Computed properties of AsP2N5 (Cm)

AsP2N5 was built from P3N5 (Imm2) by replacing 33.3% of the P by As in an ordered pattern.

PBEsol: plane-wave DFT (VASP), gave the structure
HSE06@PBE: hybrid DFT (GPAW), at the PBEsol geometry
SevenNet-0: machine-learned potential, relaxed for itself
GLLB-SC: DFT with a model potential (GPAW), at the PBEsol geometry

Computing times, on virtual CPUs of a shared Intel Xeon server
Method | k-points | One run
PBEsol (VASP) | 9×9×9 | not given
GLLB-SC (GPAW) | 9×9×9 | 13 min on 2 CPUs
HSE06@PBE (GPAW) | 5×5×5 | 11 min on 4 CPUs
SevenNet-0 | n/a | under 1 s on 1 CPU
One run is the wall time to compute the 8-atom cell from scratch, at fixed geometry with those k-points, plus any analysis of its bands, orbitals and charges, which differs between methods.

The formation energy's elemental references include orthorhombic P.

Property | Method and value
Band gap (eV) | PBEsol gives 2.43, HSE06@PBE gives 3.92, GLLB-SC gives 4.26
Formation energy (eV/atom) | PBEsol gives −0.085, SevenNet-0 gives 0.032
Volume per atom (Å³) | PBEsol gives 10.12, SevenNet-0 gives 10.35
Mean static permittivity | PBEsol gives 11.2
Bulk modulus (GPa) | PBEsol gives 110, SevenNet-0 gives 101
Harmonic-mean electron mass (m_e) | PBEsol gives 0.809, GLLB-SC gives 0.454

In PBEsol the gap is indirect; the valence edge is mainly N p; the conduction edge is mainly N p and As s.

At 0 K, PBEsol finds no imaginary vibration at the zone centre. Its PBEsol energy of mixing from P3N5 and As3N5 in the Imm2 structure is +5 meV/atom.

Monoclinic, Cm (No. 8), with a = 13.957 Å, b = 2.705 Å, c = 4.532 Å, β = 108.9°
N 2a (0.2159, 0, 0.948), 2a (0.7765, 0, 0.479), 2a (0.9021, 0, 0.989), 2a (0.5005, 0, 0.498), 2a (0.1053, 0, 0.202)
As 2a (0.3186, 0, 0.770)
P 2a (0.6793, 0, 0.138), 2a (0.0018, 0, 0.311)

As has 5 N at 1.85 to 1.86 Å.